Relaxed structures: Sr2Cu2SSeF2

In Sr2Cu2SSeF2, every Cu atom was replaced by Li or Au. Each began in the structure of Sr2Cu2SSeF2, and the atoms and the lattice relaxed within its symmetry.

Sr2Cu2SSeF2 (P4mm), relaxed in TPSS (VASP):
{"group": "P4mm", "cell": {"a": 4.001, "c": 8.779}, "sites": [["Cu", "2c", 0, 0.5, 0.6829], ["F", "2c", 0, 0.5, 0.1663], ["S", "1b", 0.5, 0.5, 0.8366], ["Se", "1a", 0, 0, 0.504], ["Sr", "1a", 0, 0, 0.0007], ["Sr", "1b", 0.5, 0.5, 0.3323]]}

Sr2Li2SSeF2 (P4mm), relaxed in PBEsol (our DFT code):
{"group": "P4mm", "cell": {"a": 4.009, "c": 8.858}, "sites": [["F", "2c", 0, 0.5, 0.1675], ["Li", "2c", 0, 0.5, 0.6791], ["S", "1b", 0.5, 0.5, 0.8383], ["Se", "1a", 0, 0, 0.5047], ["Sr", "1a", 0, 0, 0.0087], ["Sr", "1b", 0.5, 0.5, 0.327]]}

Sr2Li2SSeF2 (P4mm), relaxed in TPSS (VASP):
{"group": "P4mm", "cell": {"a": 4.062, "c": 8.954}, "sites": [["F", "2c", 0, 0.5, 0.1675], ["Li", "2c", 0, 0.5, 0.6792], ["S", "1b", 0.5, 0.5, 0.8368], ["Se", "1a", 0, 0, 0.5061], ["Sr", "1a", 0, 0, 0.0085], ["Sr", "1b", 0.5, 0.5, 0.3273]]}

Sr2Au2SSeF2 (P4mm), unstable to distortion according to a learned potential, relaxed in PBEsol (our DFT code):
{"group": "P4mm", "cell": {"a": 4.078, "c": 8.969}, "sites": [["Au", "2c", 0, 0.5, 0.6816], ["F", "2c", 0, 0.5, 0.1667], ["S", "1b", 0.5, 0.5, 0.8729], ["Se", "1a", 0, 0, 0.4713], ["Sr", "1a", 0, 0, 0.0097], ["Sr", "1b", 0.5, 0.5, 0.3216]]}

Sr2Au2SSeF2 (P4mm), unstable to distortion according to a learned potential, relaxed in TPSS (VASP):
{"group": "P4mm", "cell": {"a": 4.113, "c": 9.175}, "sites": [["Au", "2c", 0, 0.5, 0.6803], ["F", "2c", 0, 0.5, 0.1672], ["S", "1b", 0.5, 0.5, 0.8762], ["Se", "1a", 0, 0, 0.4706], ["Sr", "1a", 0, 0, 0.0098], ["Sr", "1b", 0.5, 0.5, 0.3203]]}
